Relaxed structures: Si5C3Ge2

In Si5C3Ge2 at 3 GPa, every Si atom was replaced by Sn or Pb. Each began in the structure of Si5C3Ge2, and the atoms and the lattice relaxed at 3 GPa within its symmetry.

Sn5C3Ge2 (I-4m2), at 3 GPa, relaxed in PBE (VASP):
{"group": "I-4m2", "cell": {"a": 3.852, "c": 27.538}, "sites": [["C", "2b", 0, 0, 0.5], ["C", "4e", 0, 0, 0.0842], ["Ge", "4e", 0, 0, 0.3109], ["Sn", "2c", 0, 0.5, 0.25], ["Sn", "4f", 0, 0.5, 0.0421], ["Sn", "4f", 0, 0.5, 0.6272]]}

Pb5C3Ge2 (I-4m2), at 3 GPa, relaxed in PBE (VASP):
{"group": "I-4m2", "cell": {"a": 3.623, "c": 35.142}, "sites": [["C", "2b", 0, 0, 0.5], ["C", "4e", 0, 0, 0.078], ["Ge", "4e", 0, 0, 0.3198], ["Pb", "2c", 0, 0.5, 0.25], ["Pb", "4f", 0, 0.5, 0.0389], ["Pb", "4f", 0, 0.5, 0.6175]]}
